Relaxed structures from a DFT study of H on O's site in BeO (P63mc); H relaxed off the site, like an interstitial beside a vacancy

They can include metastable forms, forms that only their symmetry keeps from distorting, and reference structures, such as a clean host or a free molecule. Many lattices were held, and may come from another functional.

A supercell with the defect (36 Be, 1 H and 35 O atoms, charge -1), relaxed in r2SCAN:
72
Lattice="8.0785 0 0 4.0393 6.9962 0 0 0 8.7474" pbc="T T T"
Be 2.688 1.555 0
Be 4.048 3.881 0.029
Be 9.417 3.878 0.035
Be 5.383 6.222 -0.001
Be 10.775 6.229 0.035
Be 8.108 1.538 0.069
O 5.29 1.51 1.571
O 2.678 1.553 1.642
O 6.724 3.991 1.571
O 5.38 6.233 1.642
O 8.072 6.222 1.645
O 4.05 3.881 1.661
O 9.422 3.884 1.662
O 10.772 6.223 1.662
Be 1.274 0.82 2.107
Be 4.014 0.773 2.165
Be 6.776 0.956 2.2
Be 5.515 3.035 2.201
Be 7.946 2.983 2.2
Be 2.686 3.118 2.178
Be 4.029 5.444 2.178
Be 9.426 5.442 2.184
Be 6.724 5.466 2.165
H 6.863 2.256 2.597
O 1.331 0.787 3.816
O 4.035 0.779 3.834
O 2.698 3.113 3.843
O 4.039 5.436 3.843
O 6.729 5.446 3.834
O 9.425 5.442 3.847
O 6.728 0.729 3.914
O 5.377 3.115 3.88
O 8.119 3.139 3.914
Be 2.685 1.557 4.35
Be 5.38 6.224 4.349
Be 5.395 1.543 4.383
Be 8.074 1.557 4.376
Be 4.045 3.883 4.369
Be 6.747 3.884 4.383
Be 9.44 3.892 4.383
Be 8.083 6.216 4.361
Be 10.774 6.203 4.383
O 5.385 1.55 6.038
O 2.691 1.556 6.012
O 8.083 1.552 6.038
O 4.039 3.887 6.033
O 6.736 3.889 6.038
O 9.438 3.89 6.049
O 5.384 6.22 6.012
O 8.084 6.216 6.015
O 10.775 6.205 6.049
Be 4.03 0.776 6.548
Be 6.729 5.451 6.548
Be 1.343 0.78 6.554
Be 6.739 0.775 6.571
Be 2.694 3.113 6.571
Be 5.382 3.112 6.561
Be 8.084 3.106 6.571
Be 4.037 5.44 6.571
Be 9.427 5.441 6.579
O 1.353 0.774 8.192
O 4.021 0.772 8.182
O 6.737 0.78 8.218
O 2.693 3.11 8.218
O 5.381 3.113 8.198
O 8.079 3.105 8.218
O 4.039 5.442 8.218
O 9.419 5.445 8.224
O 6.728 5.461 8.182
Be 5.371 1.544 8.725
Be 6.734 3.904 8.725
Be 8.076 6.22 8.745

A supercell with the defect (96 Be, 1 H and 95 O atoms, charge -1), relaxed in r2SCAN:
192
Lattice="10.7714 0 0 5.3857 9.3283 0 0 0 13.1211" pbc="T T T"
Be 2.687 1.557 0.002
Be 5.381 1.553 -0.001
Be 4.038 3.885 0.009
Be 6.744 3.88 0.023
Be 12.104 3.875 0.03
Be 5.386 6.22 0.009
Be 10.77 6.221 -0.001
Be 13.461 6.22 0.01
Be 6.727 8.554 0.002
Be 14.813 8.567 0.03
Be 10.8 1.537 0.07
O 7.982 1.505 1.57
O 2.692 1.555 1.645
O 5.363 1.55 1.648
O 9.418 3.998 1.571
O 8.071 6.241 1.648
O 10.774 6.237 1.648
O 6.732 8.55 1.645
O 12.104 8.539 1.648
O 9.42 8.554 1.649
O 4.039 3.887 1.654
O 6.741 3.881 1.657
O 12.111 3.884 1.66
O 5.385 6.218 1.654
O 13.463 6.218 1.655
O 14.809 8.555 1.659
Be 1.283 0.813 2.112
Be 4.025 0.781 2.183
Be 6.713 0.767 2.168
Be 9.472 0.957 2.201
Be 8.225 3.026 2.206
Be 10.64 2.984 2.202
Be 2.67 3.111 2.182
Be 5.404 3.111 2.18
Be 4.039 5.442 2.184
Be 6.74 5.426 2.18
Be 12.108 5.426 2.186
Be 9.424 5.465 2.168
Be 5.373 7.793 2.182
Be 8.068 7.785 2.182
Be 10.77 7.775 2.183
Be 13.474 7.79 2.185
H 9.554 2.26 2.598
O 1.335 0.785 3.82
O 4.035 0.778 3.839
O 6.73 0.775 3.838
O 2.702 3.113 3.843
O 5.388 3.108 3.842
O 4.042 5.441 3.843
O 6.735 5.441 3.842
O 9.426 5.446 3.838
O 12.122 5.45 3.846
O 5.388 7.765 3.843
O 8.076 7.778 3.839
O 10.768 7.776 3.842
O 13.46 7.767 3.845
O 9.423 0.726 3.915
O 8.07 3.115 3.882
O 10.815 3.139 3.916
Be 8.087 1.544 4.384
Be 2.68 1.557 4.356
Be 5.387 1.554 4.366
Be 10.766 1.558 4.376
Be 4.043 3.883 4.367
Be 6.736 3.884 4.37
Be 9.438 3.885 4.385
Be 12.132 3.895 4.383
Be 5.391 6.217 4.367
Be 8.079 6.218 4.366
Be 10.772 6.217 4.368
Be 13.463 6.219 4.369
Be 14.811 8.535 4.382
Be 6.724 8.56 4.356
Be 9.421 8.553 4.367
Be 12.12 8.551 4.368
O 2.69 1.555 6.023
O 5.385 1.554 6.027
O 8.075 1.551 6.045
O 10.775 1.553 6.046
O 4.042 3.886 6.029
O 6.729 3.888 6.036
O 9.425 3.891 6.045
O 12.132 3.894 6.048
O 5.388 6.216 6.029
O 8.079 6.22 6.027
O 10.772 6.219 6.029
O 13.466 6.217 6.032
O 12.118 8.549 6.029
O 14.811 8.535 6.047
O 6.731 8.553 6.023
O 9.424 8.551 6.025
Be 1.346 0.778 6.559
Be 4.037 0.779 6.553
Be 6.732 0.777 6.562
Be 9.427 0.772 6.56
Be 2.697 3.11 6.561
Be 5.387 3.11 6.559
Be 8.079 3.11 6.562
Be 10.778 3.111 6.56
Be 4.041 5.441 6.56
Be 6.733 5.44 6.559
Be 9.426 5.443 6.562
Be 12.122 5.443 6.565
Be 5.387 7.771 6.561
Be 8.076 7.775 6.553
Be 10.772 7.774 6.556
Be 13.466 7.77 6.565
O 1.349 0.776 8.215
O 4.039 0.778 8.209
O 6.73 0.776 8.216
O 9.426 0.775 8.217
O 2.696 3.109 8.217
O 5.385 3.11 8.214
O 8.079 3.11 8.218
O 10.774 3.111 8.217
O 4.04 5.441 8.217
O 6.732 5.442 8.214
O 9.426 5.445 8.216
O 12.12 5.444 8.219
O 5.388 7.771 8.217
O 8.078 7.775 8.209
O 10.771 7.775 8.21
O 13.463 7.771 8.219
Be 2.693 1.555 8.748
Be 5.384 1.555 8.745
Be 8.08 1.553 8.749
Be 10.772 1.554 8.747
Be 6.732 3.886 8.748
Be 9.427 3.886 8.749
Be 8.077 6.22 8.745
Be 10.773 6.22 8.747
Be 12.117 8.549 8.747
Be 6.732 8.55 8.748
Be 9.424 8.551 8.743
Be 4.04 3.886 8.752
Be 12.118 3.886 8.751
Be 5.386 6.218 8.752
Be 13.465 6.218 8.754
Be 14.811 8.55 8.751
O 2.693 1.556 10.395
O 5.381 1.556 10.392
O 8.079 1.552 10.396
O 10.773 1.553 10.394
O 4.039 3.888 10.402
O 6.729 3.888 10.396
O 9.427 3.887 10.396
O 12.118 3.886 10.401
O 5.385 6.218 10.402
O 8.074 6.221 10.392
O 10.774 6.221 10.393
O 13.465 6.218 10.404
O 6.731 8.549 10.395
O 12.117 8.547 10.393
O 14.811 8.55 10.401
O 9.424 8.551 10.393
Be 1.346 0.778 10.933
Be 4.037 0.779 10.934
Be 6.727 0.775 10.926
Be 9.432 0.78 10.945
Be 2.691 3.111 10.942
Be 5.387 3.111 10.94
Be 8.078 3.11 10.934
Be 10.773 3.102 10.945
Be 4.039 5.442 10.943
Be 6.732 5.44 10.94
Be 9.425 5.448 10.926
Be 12.117 5.439 10.943
Be 5.384 7.775 10.942
Be 8.076 7.775 10.934
Be 10.771 7.774 10.934
Be 13.466 7.775 10.943
O 1.359 0.77 12.568
O 4.036 0.778 12.579
O 6.714 0.767 12.556
O 9.433 0.78 12.585
O 2.693 3.111 12.587
O 5.386 3.109 12.587
O 8.076 3.111 12.566
O 10.773 3.101 12.586
O 4.039 5.442 12.589
O 6.733 5.442 12.586
O 12.115 5.441 12.589
O 9.425 5.463 12.556
O 5.385 7.773 12.586
O 8.077 7.777 12.579
O 10.768 7.776 12.579
O 13.463 7.776 12.588
Be 8.063 1.544 13.099
Be 9.425 3.905 13.1
Be 8.078 6.223 13.12
Be 9.421 8.553 13.119
Be 12.115 8.551 13.12

A supercell with the defect (36 Be, 1 H and 35 O atoms, charge -1), relaxed in HSE06 with r2SCAN's correction to the forces for the k-mesh:
72
Lattice="8.0527 0 0 4.0263 6.9738 0 0 0 8.7199" pbc="T T T"
Be 2.679 1.55 0.001
Be 4.036 3.869 0.029
Be 9.388 3.865 0.035
Be 5.365 6.203 0
Be 10.741 6.209 0.035
Be 8.079 1.535 0.07
O 2.667 1.548 1.638
O 5.276 1.503 1.565
O 6.704 3.977 1.566
O 5.361 6.214 1.638
O 8.046 6.202 1.64
O 4.039 3.867 1.657
O 9.392 3.871 1.657
O 10.738 6.203 1.657
Be 1.269 0.818 2.105
Be 4.001 0.77 2.159
Be 6.752 0.954 2.194
Be 5.499 3.024 2.195
Be 7.918 2.974 2.194
Be 2.678 3.108 2.171
Be 4.016 5.426 2.171
Be 6.703 5.449 2.159
Be 9.396 5.424 2.176
H 6.833 2.253 2.604
O 1.327 0.784 3.803
O 4.022 0.777 3.821
O 2.69 3.103 3.831
O 4.026 5.419 3.831
O 6.707 5.428 3.821
O 9.395 5.425 3.835
O 6.707 0.726 3.899
O 5.358 3.106 3.869
O 8.094 3.128 3.899
Be 2.677 1.551 4.336
Be 5.363 6.204 4.336
Be 8.057 6.196 4.347
Be 5.378 1.538 4.368
Be 8.048 1.552 4.36
Be 4.031 3.871 4.357
Be 6.725 3.871 4.368
Be 9.412 3.88 4.37
Be 10.74 6.181 4.37
O 5.368 1.544 6.018
O 8.057 1.547 6.016
O 2.682 1.55 5.993
O 4.026 3.874 6.014
O 6.715 3.877 6.018
O 9.408 3.878 6.029
O 5.367 6.2 5.993
O 8.058 6.196 5.996
O 10.74 6.185 6.029
Be 1.339 0.778 6.533
Be 4.017 0.773 6.527
Be 6.717 0.772 6.549
Be 5.365 3.102 6.539
Be 8.059 3.096 6.549
Be 6.708 5.434 6.527
Be 2.686 3.102 6.551
Be 4.025 5.422 6.551
Be 9.397 5.424 6.558
O 1.347 0.773 8.168
O 4.008 0.77 8.156
O 6.716 0.778 8.191
O 2.685 3.101 8.192
O 5.364 3.103 8.171
O 8.053 3.094 8.191
O 4.026 5.424 8.192
O 6.706 5.444 8.156
O 9.39 5.428 8.198
Be 5.354 1.539 8.696
Be 6.713 3.891 8.696
Be 8.05 6.2 8.718

A supercell with the defect (36 Be, 1 H and 35 O atoms, charge -1), relaxed in PBEsol with r2SCAN's correction to the forces for the k-mesh:
72
Lattice="8.0834 0 0 4.0417 7.0004 0 0 0 8.7516" pbc="T T T"
Be 2.689 1.556 0.001
Be 4.052 3.883 0.029
Be 9.424 3.88 0.035
Be 5.386 6.227 0.001
Be 10.782 6.233 0.035
Be 8.108 1.541 0.074
O 5.297 1.507 1.57
O 2.677 1.554 1.645
O 6.732 3.993 1.57
O 5.382 6.238 1.645
O 8.078 6.226 1.647
O 4.057 3.88 1.665
O 9.427 3.885 1.664
O 10.779 6.228 1.664
Be 1.27 0.823 2.113
Be 4.016 0.772 2.169
Be 6.782 0.953 2.197
Be 5.523 3.035 2.204
Be 7.955 2.985 2.197
Be 2.689 3.12 2.18
Be 4.032 5.446 2.18
Be 9.432 5.445 2.185
Be 6.728 5.471 2.168
H 6.855 2.264 2.622
O 1.332 0.787 3.815
O 4.037 0.78 3.835
O 2.7 3.115 3.845
O 4.042 5.439 3.845
O 6.733 5.449 3.835
O 9.431 5.445 3.849
O 6.732 0.727 3.912
O 5.378 3.118 3.884
O 8.126 3.141 3.912
Be 5.4 1.544 4.382
Be 2.687 1.557 4.352
Be 8.077 1.559 4.372
Be 4.046 3.886 4.374
Be 6.751 3.885 4.382
Be 9.449 3.895 4.387
Be 5.384 6.228 4.352
Be 8.089 6.219 4.363
Be 10.781 6.203 4.387
O 5.389 1.55 6.039
O 2.692 1.556 6.014
O 8.088 1.553 6.036
O 4.041 3.889 6.036
O 6.741 3.892 6.039
O 5.387 6.224 6.014
O 8.089 6.219 6.018
O 9.444 3.893 6.051
O 10.782 6.209 6.051
Be 1.343 0.781 6.557
Be 4.032 0.776 6.55
Be 6.743 0.776 6.571
Be 2.696 3.114 6.575
Be 5.386 3.114 6.561
Be 8.089 3.107 6.571
Be 4.041 5.443 6.575
Be 9.432 5.445 6.582
Be 6.733 5.455 6.55
O 1.351 0.777 8.197
O 4.022 0.773 8.185
O 6.743 0.782 8.22
O 2.695 3.113 8.222
O 5.385 3.115 8.2
O 8.084 3.105 8.22
O 4.041 5.445 8.223
O 9.425 5.449 8.229
O 6.731 5.465 8.185
Be 5.375 1.545 8.726
Be 6.738 3.906 8.726
Be 8.08 6.224 8.75
